Relaxed structures: CaSc2ZrO6

In CaSc2ZrO6, every Ca atom was replaced by Mg, Ba or Pb. Each began in the structure of CaSc2ZrO6, and the atoms and the lattice relaxed within its symmetry.

PbSc2ZrO6 (P21/c), unstable to distortion according to a learned potential, relaxed in PBEsol (VASP):
{"group": "P2_1/c", "cell": {"a": 9.841, "b": 5.034, "c": 5.501, "beta": 91.85}, "sites": [["O", "4e", 0.1473, 0.7018, 0.2954], ["O", "4e", 0.3132, 0.1831, 0.3993], ["O", "4e", 0.4136, 0.7017, 0.2877], ["Pb", "2c", 0, 0, 0.5], ["Sc", "4e", 0.2735, 0.5507, 0.5581], ["Zr", "2d", 0.5, 0, 0.5]]}

PbSc2ZrO6 (P21/c), held on the lattice of CaSc2ZrO6, relaxed in PBEsol (VASP):
{"group": "P2_1/c", "cell": {"a": 8.887, "b": 5.141, "c": 5.507, "beta": 91.69}, "sites": [["O", "4e", 0.1465, 0.6964, 0.2992], ["O", "4e", 0.2912, 0.1714, 0.4077], ["O", "4e", 0.4272, 0.6818, 0.3094], ["Pb", "2c", 0, 0, 0.5], ["Sc", "4e", 0.2695, 0.5381, 0.561], ["Zr", "2d", 0.5, 0, 0.5]]}
